Relaxed structures: TaSi2

Films of TaSi2 were cut with (001), (100), (110) or (101) faces. Each has the bulk's composition, and bare surfaces. The in-plane lattice was held at the bulk's, and all atoms relaxed.

The (001) surface of TaSi2 (I4/mmm), 8.2 Å film, relaxed in PBE (VASP):
6
Lattice="3.2838 0 0 0 3.2838 0 0 0 19.8712" pbc="T T F"
Si 0 0 6.749
Ta 1.642 1.642 7.899
Si 0 0 9.295
Si 1.642 1.642 10.576
Ta 0 0 11.972
Si 1.642 1.642 13.122

The (100) surface of TaSi2 (I4/mmm), 9.8 Å film, relaxed in PBE (VASP):
18
Lattice="8.2138 0 0 0 3.2838 0 0 0 21.2045" pbc="T T F"
Si 1.506 1.642 6.607
Ta 4.107 1.642 6.604
Si 6.708 1.642 6.607
Ta 0 0 8.134
Si 2.715 0 8.114
Si 5.499 0 8.114
Si 1.376 1.642 9.786
Ta 4.107 1.642 9.772
Si 6.838 1.642 9.786
Ta 0 0 11.433
Si 2.731 0 11.419
Si 5.483 0 11.419
Si 1.392 1.642 13.09
Ta 4.107 1.642 13.071
Si 6.821 1.642 13.09
Ta 0 0 14.6
Si 2.601 0 14.598
Si 5.613 0 14.598

The (110) surface of TaSi2 (I4/mmm), 9.3 Å film, relaxed in PBE (VASP):
12
Lattice="4.6439 0 0 -2.322 4.1069 0 0 0 19.9617" pbc="T T F"
Ta 2.322 0 6.519
Si 0 1.355 6.516
Si 2.322 2.752 6.516
Ta 0 0 8.829
Si 2.322 1.358 8.796
Si 0 2.749 8.796
Ta 2.322 0 11.132
Si 0 1.358 11.166
Si 2.322 2.749 11.166
Ta 0 0 13.442
Si 2.322 1.355 13.446
Si 0 2.752 13.446

The (101) surface of TaSi2 (I4/mmm), 9.1 Å film, relaxed in PBE (VASP):
9
Lattice="3.2838 0 0 -1.6419 4.4229 0 0 0 21.1157" pbc="T T F"
Si 1.642 0.651 6.702
Ta 1.642 3.164 7.537
Si 0 1.323 8.489
Si 0 3.885 9.542
Ta 1.642 1.986 10.558
Si 0 0.087 11.573
Si 0 2.649 12.627
Ta 1.642 0.808 13.579
Si 1.642 3.321 14.414
